Sc3GaAl4N8 (R-3m)

Sc3GaAl4N8 was built from ScAlN2 (R-3m; itself made from ScN by substitution) by replacing 25% of the Sc by Ga in an ordered pattern.

How was it computed?
We optimised the atoms and lattice with plane-wave PBE in VASP, keeping the symmetry. For comparison we relaxed it with the machine-learned potential PET-OMat-S.

Computing times, on virtual CPUs of a shared server
Method | k-points | One run
PBE (VASP) | 5×5×5 | 3 min on 1 CPU
PET-OMat-S | n/a | under 1 s on 1 CPU
One run is the wall time to compute the 16-atom cell from scratch, at fixed geometry with those k-points, plus any analysis of its bands, orbitals and charges, which differs between methods.

Where are the atoms?
The crystal is trigonal, R-3m (No. 166, hexagonal axes), with a = 6.049 Å, c = 14.829 Å. Its sites are N 6c (0, 0, 0.2447), 18h (0.1639, 0.3278, 0.0904); Al 9d (0, 1/2, 1/2), 3b (0, 0, 1/2); Ga 3a (0, 0, 0); Sc 9e (0, 1/2, 0). Sc has 6 N at 2.19 to 2.21 Å; Al has 6 N at 2.07 to 2.10 Å; Ga has 6 N at 2.18 Å.

What is known of its stability?
At 0 K, PET-OMat-S finds no imaginary vibration at the zone centre. Its PBE energy of mixing from ScAlN2 and GaAlN2 in the R-3m structure is +8 meV/atom.

What does the calculation predict?
Band gap (eV): PBE gives 1.33
Formation energy (eV/atom): PBE gives −1.255, PET-OMat-S gives −1.308
Volume per atom (Å³): PBE gives 9.79, PET-OMat-S gives 9.78
Bulk modulus (GPa): PET-OMat-S gives 223
Harmonic-mean electron mass (m_e): PBE gives 0.403
Harmonic-mean hole mass (m_e): PBE gives 0.44

In PBE the gap is direct in this ordered cell; the valence edge is mainly N p; the conduction edge is mainly Sc d.